Relaxed structures: Al5P4As

One point defect at a time was put into Al5P4As: As vacancy; Al-on-As antisite. The perfect cell has 40 atoms. Its lattice was held, and the atoms relaxed.

A neutral As vacancy in Al5P4As (I-4), 40-atom cell, spin-polarized, relaxed in PBE (VASP):
{"group": "I-4", "cell": {"a": 12.407, "c": 11.099}, "sites": [["Al", "8g", 0.0476, 0.1428, 0.6101], ["Al", "8g", 0.05, 0.6533, 0.3803], ["Al", "8g", 0.0509, 0.1529, 0.131], ["Al", "8g", 0.0513, 0.6561, 0.8756], ["Al", "8g", 0.2467, 0.248, 0.8714], ["As", "2a", 0, 0, 0], ["As", "2c", 0, 0.5, 0.25], ["As", "2d", 0, 0.5, 0.75], ["P", "8g", 0.0987, 0.8026, 0.7432], ["P", "8g", 0.099, 0.8039, 0.2576], ["P", "8g", 0.0998, 0.2984, 0], ["P", "8g", 0.104, 0.2987, 0.4986]]}

A neutral Al-on-As antisite in Al5P4As (I-4), 40-atom cell, spin-polarized, relaxed in PBE (VASP):
{"group": "I-4", "cell": {"a": 12.407, "c": 11.099}, "sites": [["Al", "2b", 0, 0, 0.5], ["Al", "8g", 0.051, 0.1551, 0.126], ["Al", "8g", 0.0511, 0.6546, 0.378], ["Al", "8g", 0.0511, 0.1543, 0.644], ["Al", "8g", 0.0535, 0.6506, 0.8815], ["Al", "8g", 0.2472, 0.7521, 0.6219], ["As", "2a", 0, 0, 0], ["As", "2c", 0, 0.5, 0.25], ["As", "2d", 0, 0.5, 0.75], ["P", "8g", 0.0975, 0.2937, 0.5019], ["P", "8g", 0.1007, 0.3014, 0.9991], ["P", "8g", 0.102, 0.7954, 0.2434], ["P", "8g", 0.104, 0.7974, 0.7561]]}
